Trigonal Cu4VNi3O8 from first principles

The starting structure is that of Li4CrFe3O8 (R-3m), with Cr replaced by V, Li replaced by Cu, and Fe replaced by Ni.

Method
VASP relaxed the atoms and the lattice in PBE+U, with PBE PAW potentials (O, V_pv, Ni_pv, Cu), a 520 eV cutoff, Gaussian smearing of 0.05 eV, U = 3.25 eV on V d, U = 6.2 eV on Ni d and 5×5×5 k-points along the computed cell's own vectors. r2SCAN was run once at that geometry, with no U, from the same starting spins. The spins are collinear and spin–orbit coupling is left out, so no moment has an orbital part. An atom's moment is the part within a sphere round it, so the atoms' moments needn't add up to the cell's. In a test, such moments on V to Ni lay typically 0.2 to 0.4 μB from measured ordered moments. In a test, a search of spin orders like the one below ended with antiparallel spins for three in four known antiferromagnets, and with parallel ones for seven in eight ferromagnets.

Computing times, on virtual CPUs of a shared server
Method | k-points | Work | Runs | Total CPU time
PBE+U (VASP) | 5×5×5 | 1 cell of 16 atoms, relaxed | 16 | 24 h
r2SCAN (VASP) | 5×5×5 | 1 cell of 16 atoms, fixed geometry | 1 | 50 min
A total includes any relaxation, mostly from another method's geometry, and further runs for band edges, spin states, other properties or references, whose cells and meshes can differ.

A machine-learned potential finds that the relaxed structure, once disturbed, distorts and gains about 76 meV per atom or more. In a metal, r2SCAN tends to overstate moments. The PBE+U formation energy is against the pure elements, each relaxed by the same method but with no U on V or Ni. It includes the fitted corrections of Wang et al. (2021) that the Materials Project uses: −0.687 eV for each O, −1.700 eV for each V and −2.541 eV for each Ni. In a test on known compounds, such values lay typically 0.05 eV per atom from measured enthalpies, and over 0.18 in one case of ten. It doesn't show whether the crystal is stable against other compounds.

Structure
The crystal is trigonal (R-3m). Its 16-atom cell in JSON:
{"lattice_angstrom": [[2.9979, 1.7308, 5.0431], [-2.9979, 1.7308, 5.0431], [0.0, -3.4617, 5.0431]], "species": ["O", "O", "O", "O", "O", "O", "O", "O", "V", "Ni", "Ni", "Ni", "Cu", "Cu", "Cu", "Cu"], "fractional": [[0.2498, 0.2498, 0.2498], [0.7659, 0.7659, 0.2502], [0.7659, 0.2502, 0.7659], [0.2502, 0.7659, 0.7659], [0.2341, 0.2341, 0.7498], [0.7502, 0.7502, 0.7502], [0.7498, 0.2341, 0.2341], [0.2341, 0.7498, 0.2341], [0.0, 0.0, 0.0], [0.5, 0.0, 0.5], [0.0, 0.5, 0.5], [0.5, 0.5, 0.0], [0.0, 0.5, 0.0], [0.5, 0.5, 0.5], [0.0, 0.0, 0.5], [0.5, 0.0, 0.0]]}

Spin moments in μB, in the same order of atoms:
PBE+U: −0.04 −0.02 −0.02 −0.02 −0.02 −0.04 −0.02 −0.02 1.28 1.73 1.73 1.73 −0.38 −0.19 −0.38 −0.38
r2SCAN: 0.00 0.01 0.01 0.01 0.01 0.00 0.01 0.01 1.36 1.55 1.55 1.55 −0.36 −0.18 −0.36 −0.36

Results
Net spin moment of the 16-atom cell: PBE+U gives 5.00 μB, r2SCAN gives 5.00 μB
Formation energy: PBE+U gives −1.105 eV/atom
Volume: PBE+U gives 9.81 Å³ per atom

In PBE+U the state given has antiparallel spins that don't cancel, and no gap or one of under 0.1 eV. Its spins started with sizes of 3 μB on V, 1 μB on Ni and 1 μB on Cu. The crystal was first relaxed from a start with parallel spins, and two other patterns of signs were then tried at that geometry. The first state is the one given. The nearest other had antiparallel spins that don't cancel, with a net moment of 0.20 μB for this cell, and lay 7 meV per atom of Cu, Ni or V above it. So small a difference leaves the true order open. The relaxation kept the symmetry of the atoms and their starting spins. Any distortions of under 0.02 Å were then averaged out.